Relaxed structures: Mn2Fe3Ni2

Biaxial strain was applied to Mn2Fe3Ni2 in the (110) plane. Positive strain is tensile. The atoms and the rest of the lattice relaxed, so that the only stress is the imposed one.

Mn2Fe3Ni2 (I4mm), -1% biaxial strain in the (110) plane, spin-polarized, relaxed in PBEsol (doubtful):
{"group": "Fmm2", "cell": {"a": 3.409, "b": 3.48, "c": 24.356}, "sites": [["Fe", "4a", 0, 0, 0.4292], ["Fe", "4a", 0, 0, 0.7134], ["Fe", "4a", 0, 0, 0.8537], ["Mn", "4a", 0, 0, 0.1448], ["Mn", "4a", 0, 0, 0.2847], ["Ni", "4a", 0, 0, 0.0008], ["Ni", "4a", 0, 0, 0.5735]]}

Mn2Fe3Ni2 (I4mm), -2% biaxial strain in the (110) plane, spin-polarized, relaxed in PBEsol (doubtful):
{"group": "Fmm2", "cell": {"a": 3.375, "b": 3.5, "c": 24.11}, "sites": [["Fe", "4a", 0, 0, 0.4274], ["Fe", "4a", 0, 0, 0.714], ["Fe", "4a", 0, 0, 0.8562], ["Mn", "4a", 0, 0, 0.1446], ["Mn", "4a", 0, 0, 0.2858], ["Ni", "4a", 0, 0, 0.5726], ["Ni", "4a", 0, 0, 0.9994]]}

Mn2Fe3Ni2 (I4mm), -3% biaxial strain in the (110) plane, spin-polarized, relaxed in PBEsol (doubtful):
{"group": "Fmm2", "cell": {"a": 3.34, "b": 3.536, "c": 23.864}, "sites": [["Fe", "4a", 0, 0, 0.4274], ["Fe", "4a", 0, 0, 0.7139], ["Fe", "4a", 0, 0, 0.8562], ["Mn", "4a", 0, 0, 0.1446], ["Mn", "4a", 0, 0, 0.2859], ["Ni", "4a", 0, 0, 0.5725], ["Ni", "4a", 0, 0, 0.9994]]}

Mn2Fe3Ni2 (I4mm), -3% biaxial strain in the (110) plane, other dimensions held, spin-polarized, relaxed in PBEsol (doubtful):
{"group": "Fmm2", "cell": {"a": 3.34, "b": 3.443, "c": 23.864}, "sites": [["Fe", "4a", 0, 0, 0.4274], ["Fe", "4a", 0, 0, 0.714], ["Fe", "4a", 0, 0, 0.8565], ["Mn", "4a", 0, 0, 0.1446], ["Mn", "4a", 0, 0, 0.2858], ["Ni", "4a", 0, 0, 0.5725], ["Ni", "4a", 0, 0, 0.9993]]}
